Relaxed structures: GeSi5N8

The amount of C in GeSi5N8 was varied, by putting it in place of one N atom (site 1 of 8) in cells of 28 and 14 atoms. In each cell the atoms and the lattice relaxed.

C substituting for N (site 1 of 8) in GeSi5N8 (Pm), 6.25% C, spin-polarized, relaxed in r2SCAN (VASP):
28
Lattice="0 -5.8562 0 -3.8613 0 6.6751 -3.8963 -2.9281 -6.6953" pbc="T T T"
N -4.974 -7.321 -4.593
N -4.974 -4.391 -4.593
Ge -4.085 -5.856 -4.03
Ge -4.103 -2.928 -4.012
C -3.881 -5.856 -2.169
N -3.877 -2.928 -2.175
N -1.38 -4.386 -1.969
N -1.38 -1.47 -1.969
Si -2.197 -5.856 -1.489
Si -2.245 -2.928 -1.524
Si -5.321 -2.928 -1.18
Si -5.383 -5.856 -1.143
N -5.366 -7.336 -0.217
N -5.366 -4.376 -0.217
N -2.45 -5.856 0.227
N -2.49 -2.928 0.198
Si -2.501 -4.392 1.152
Si -2.501 -1.465 1.152
Si -5.452 -7.324 1.522
Si -5.452 -4.388 1.522
N -6.247 -5.856 1.935
N -6.25 -2.928 2.006
N -3.863 -4.389 2.222
N -3.863 -1.467 2.222
Si -3.659 -4.391 3.955
Si -3.659 -1.466 3.955
N -2.822 -5.856 4.451
N -2.866 -2.928 4.479

C substituting for N (site 1 of 8) in GeSi5N8 (Pm), 6.25% C, spin-polarized, relaxed in PBE (GPAW):
28
Lattice="0 -5.9177 0 -3.9036 0 6.7459 -3.9421 -2.9588 -6.7682" pbc="T T T"
N -5.036 -7.397 -4.654
N -5.036 -4.438 -4.654
Ge -4.135 -5.918 -4.07
Ge -4.154 -2.959 -4.058
C -3.925 -5.918 -2.188
N -3.922 -2.959 -2.197
N -1.393 -4.433 -1.992
N -1.393 -1.485 -1.992
Si -2.226 -5.918 -1.512
Si -2.268 -2.959 -1.545
Si -5.438 -5.918 -1.156
Si -5.382 -2.959 -1.189
N -5.429 -7.413 -0.216
N -5.429 -4.422 -0.216
N -2.482 -5.918 0.224
N -2.523 -2.959 0.195
Si -2.534 -4.438 1.158
Si -2.534 -1.48 1.158
Si -5.512 -7.401 1.541
Si -5.512 -4.435 1.541
N -6.314 -5.918 1.961
N -6.316 -2.959 2.033
N -3.905 -4.435 2.246
N -3.905 -1.483 2.246
Si -3.695 -4.437 3.997
Si -3.695 -1.481 3.997
N -2.851 -5.918 4.501
N -2.894 -2.959 4.527

C substituting for N (site 1 of 8) in GeSi5N8 (Pm), 12.5% C, relaxed in r2SCAN (VASP):
14
Lattice="0 -2.9078 0 3.8926 0 -6.7225 3.94 0 6.7499" pbc="T T T"
N 2.816 -1.454 -4.657
Ge 3.699 0 -4.052
C 3.91 0 -2.17
N 6.47 -1.454 -1.939
Si 5.615 0 -1.475
Si 2.388 0 -1.136
N 2.374 -1.454 -0.177
N 5.328 0 0.242
Si 5.307 -1.454 1.187
Si 2.339 -1.454 1.566
N 1.54 0 2.02
N 3.939 -1.454 2.263
Si 4.143 -1.454 4.002
N 4.958 0 4.517

C substituting for N (site 1 of 8) in GeSi5N8 (Pm), 12.5% C, relaxed in PBE (GPAW):
14
Lattice="0 -2.9387 0 3.9336 0 -6.793 3.9849 0 6.8226" pbc="T T T"
N 2.844 -1.469 -4.713
Ge 3.736 0 -4.089
C 3.952 0 -2.186
N 6.541 -1.469 -1.96
Si 5.673 0 -1.496
Si 2.419 0 -1.147
N 2.399 -1.469 -0.176
N 5.384 0 0.242
Si 5.363 -1.469 1.197
Si 2.367 -1.469 1.586
N 1.561 0 2.047
N 3.984 -1.469 2.288
Si 4.191 -1.469 4.046
N 5.016 0 4.568
